Relaxed structures: MgCd4Te5

In MgCd4Te5, a fraction x of the Te atoms was replaced by S. Every composition used one cell of 10 atoms with 5 of these sites, and the atoms and the lattice relaxed.

MgCd4Te5 (Imm2), relaxed in BEEF-vdW (VASP):
{"group": "Imm2", "cell": {"a": 4.712, "b": 23.509, "c": 6.64}, "sites": [["Cd", "4d", 0, 0.0989, 0.9999], ["Cd", "4d", 0, 0.301, 0.9996], ["Mg", "2b", 0, 0.5, 0.0021], ["Te", "2a", 0, 0, 0.7391], ["Te", "4d", 0, 0.1999, 0.7518], ["Te", "4d", 0, 0.4023, 0.7531]]}

MgCd4Te3S2 (Cm), relaxed in PBEsol (our DFT code):
{"group": "Cm", "cell": {"a": 22.805, "b": 4.395, "c": 6.166, "beta": 105.63}, "sites": [["Cd", "2a", 0.111, 0, 0.1288], ["Cd", "2a", 0.1989, 0.5, 0.6684], ["Cd", "2a", 0.3004, 0, 0.3225], ["Cd", "2a", 0.4021, 0.5, 0.8729], ["Mg", "2a", 0.487, 0, 0.5085], ["S", "2a", 0.2045, 0, 0.4578], ["S", "2a", 0.3969, 0, 0.6488], ["Te", "2a", 0.0007, 0, 0.2549], ["Te", "2a", 0.0982, 0.5, 0.8425], ["Te", "2a", 0.3003, 0.5, 0.045]]}

MgCd4Te3S2 (Cm), relaxed in BEEF-vdW (VASP):
{"group": "Cm", "cell": {"a": 23.33, "b": 4.511, "c": 6.323, "beta": 105.54}, "sites": [["Cd", "2a", 0.1102, 0, 0.1279], ["Cd", "2a", 0.1983, 0.5, 0.6686], ["Cd", "2a", 0.301, 0, 0.3222], ["Cd", "2a", 0.4028, 0.5, 0.8744], ["Mg", "2a", 0.4871, 0, 0.5078], ["S", "2a", 0.2043, 0, 0.4561], ["S", "2a", 0.3988, 0, 0.647], ["Te", "2a", 0.0002, 0, 0.2612], ["Te", "2a", 0.097, 0.5, 0.841], ["Te", "2a", 0.3002, 0.5, 0.0438]]}

MgCd4Te2S3 (Cm), relaxed in r2SCAN (our DFT code):
{"group": "Cm", "cell": {"a": 22.42, "b": 4.337, "c": 6.088, "beta": 105.69}, "sites": [["Cd", "2a", 0.1083, 0, 0.083], ["Cd", "2a", 0.1884, 0.5, 0.66], ["Cd", "2a", 0.3019, 0, 0.3351], ["Cd", "2a", 0.4017, 0.5, 0.8845], ["Mg", "2a", 0, 0.5, 0.5414], ["S", "2a", 0.0985, 0.5, 0.8442], ["S", "2a", 0.1986, 0, 0.4438], ["S", "2a", 0.4029, 0, 0.6541], ["Te", "2a", 0.0049, 0, 0.2654], ["Te", "2a", 0.2949, 0.5, 0.0386]]}

MgCd4Te2S3 (Cm), relaxed in PBEsol (our DFT code):
{"group": "Cm", "cell": {"a": 22.259, "b": 4.295, "c": 6.038, "beta": 105.74}, "sites": [["Cd", "2a", 0.1087, 0, 0.0831], ["Cd", "2a", 0.1887, 0.5, 0.6602], ["Cd", "2a", 0.3015, 0, 0.3344], ["Cd", "2a", 0.4014, 0.5, 0.8847], ["Mg", "2a", 0.4998, 0, 0.5424], ["S", "2a", 0.0993, 0.5, 0.8454], ["S", "2a", 0.1987, 0, 0.4441], ["S", "2a", 0.4019, 0, 0.6544], ["Te", "2a", 0.0052, 0, 0.2628], ["Te", "2a", 0.2948, 0.5, 0.0385]]}

MgCd4Te2S3 (Cm), relaxed in BEEF-vdW (VASP):
{"group": "Cm", "cell": {"a": 22.744, "b": 4.406, "c": 6.189, "beta": 105.7}, "sites": [["Cd", "2a", 0.1075, 0, 0.0837], ["Cd", "2a", 0.1883, 0.5, 0.6606], ["Cd", "2a", 0.3023, 0, 0.3338], ["Cd", "2a", 0.4022, 0.5, 0.8855], ["Mg", "2a", 0.0001, 0.5, 0.5415], ["S", "2a", 0.0976, 0.5, 0.842], ["S", "2a", 0.1986, 0, 0.4428], ["S", "2a", 0.4038, 0, 0.6533], ["Te", "2a", 0.0047, 0, 0.269], ["Te", "2a", 0.295, 0.5, 0.0378]]}

MgCd4TeS4 (Imm2), relaxed in r2SCAN (our DFT code):
{"group": "Imm2", "cell": {"a": 4.238, "b": 21.104, "c": 5.958}, "sites": [["Cd", "4d", 0, 0.1084, 0.0104], ["Cd", "4d", 0, 0.3016, 0.0149], ["Mg", "2b", 0, 0.5, 0.946], ["S", "4d", 0, 0.2046, 0.7547], ["S", "4d", 0, 0.3974, 0.7527], ["Te", "2a", 0, 0, 0.7387]]}

MgCd4TeS4 (Imm2), relaxed in PBEsol (our DFT code):
{"group": "Imm2", "cell": {"a": 4.199, "b": 20.991, "c": 5.898}, "sites": [["Cd", "4d", 0, 0.1086, 0.0102], ["Cd", "4d", 0, 0.3012, 0.0151], ["Mg", "2b", 0, 0.5, 0.9436], ["S", "4d", 0, 0.2046, 0.7548], ["S", "4d", 0, 0.3964, 0.7523], ["Te", "2a", 0, 0, 0.7415]]}

MgCd4TeS4 (Imm2), relaxed in BEEF-vdW (VASP):
{"group": "Imm2", "cell": {"a": 4.302, "b": 21.386, "c": 6.057}, "sites": [["Cd", "4d", 0, 0.1077, 0.0099], ["Cd", "4d", 0, 0.302, 0.0148], ["Mg", "2b", 0, 0.5, 0.9467], ["S", "4d", 0, 0.2045, 0.7556], ["S", "4d", 0, 0.3984, 0.7539], ["Te", "2a", 0, 0, 0.7351]]}

MgCd4S5 (Imm2), relaxed in PBEsol (our DFT code):
{"group": "Imm2", "cell": {"a": 4.102, "b": 20.466, "c": 5.777}, "sites": [["Cd", "4d", 0, 0.0983, 0.0001], ["Cd", "4d", 0, 0.3011, 0.9993], ["Mg", "2b", 0, 0.5, 0.0021], ["S", "2a", 0, 0, 0.7356], ["S", "4d", 0, 0.1997, 0.7527], ["S", "4d", 0, 0.403, 0.7541]]}

MgCd4S5 (Imm2), relaxed in BEEF-vdW (VASP):
{"group": "Imm2", "cell": {"a": 4.185, "b": 20.929, "c": 5.907}, "sites": [["Cd", "4d", 0, 0.0975, 0.9998], ["Cd", "4d", 0, 0.3017, 0.9986], ["Mg", "2b", 0, 0.5, 0.0024], ["S", "2a", 0, 0, 0.7287], ["S", "4d", 0, 0.1996, 0.7542], ["S", "4d", 0, 0.4046, 0.7569]]}
